Monoclinic SrCa2TeSe2 from first principles

This crystal was built from SrCa2Te3 (P-3m1) by replacing 66.7% of the Te by Se in an ordered pattern.

HSE06: hybrid DFT (our DFT code), gave the structure
r2SCAN: meta-GGA DFT (our DFT code), relaxed for itself
PET-OMat-S: machine-learned potential, relaxed for itself

Computing times, on virtual CPUs of a shared AMD EPYC server
Method | k-points | One run
HSE06 (our DFT code) | 6×6×6 | 1.8 min on 16 CPUs
r2SCAN (our DFT code) | 6×6×6 | 4 min on 2 CPUs
mBEEF (VASP) | 6×6×6 | not given
GLLB-SC (GPAW) | 6×6×6 | not given
PET-OMat-S | n/a | under 1 s on 1 CPU
One run is the wall time to compute the 12-atom cell from scratch, at fixed geometry with those k-points, plus any analysis of its bands, orbitals and charges, which differs between methods.

Spin-orbit coupling is left out of the properties listed below, though the crystal holds Te.

Monoclinic, Cm (No. 8), with a = 22.772 Å, b = 4.382 Å, c = 7.611 Å, β = 109.5°
Ca 2a (0.3311, 0, 0.663), 2a (0.8308, 0, 0.165), 2a (0.6633, 0, 0.346), 2a (0.1686, 0, 0.820)
Sr 2a (0.0069, 0, 0.995), 2a (0.5003, 0, 0.513)
Se 2a (0.7493, 0, 0.747), 2a (0.0861, 0, 0.423), 2a (0.5911, 0, 0.920), 2a (0.9120, 0, 0.581)
Te 2a (0.2464, 0, 0.248), 2a (0.4142, 0, 0.079)

At 0 K, PBEsol in our DFT code finds no imaginary vibration at the zone centre. Its HSE06 energy of mixing from SrCa2Te3 and SrCa2Se3 in the P-3m1 structure is +24 meV/atom.

Property | HSE06 | r2SCAN | PET-OMat-S
Band gap (eV) | 2.63 | 2.22 | n/a
Formation energy (eV/atom) | −2.082 | −2.184 | −1.891
Volume per atom (Å³) | 29.83 | 29.82 | 30.20
Bulk modulus (GPa) | n/a | n/a | 41
Harmonic-mean hole mass (m_e) | n/a | 0.43 | n/a
Shear modulus (GPa) | n/a | n/a | 26

In HSE06 the gap is indirect. GLLB-SC in the program GPAW disagrees on the band gap, giving 3.62 eV. The hybrid DSH in our DFT code has no result, as it needs a permittivity, and no sound one was reached.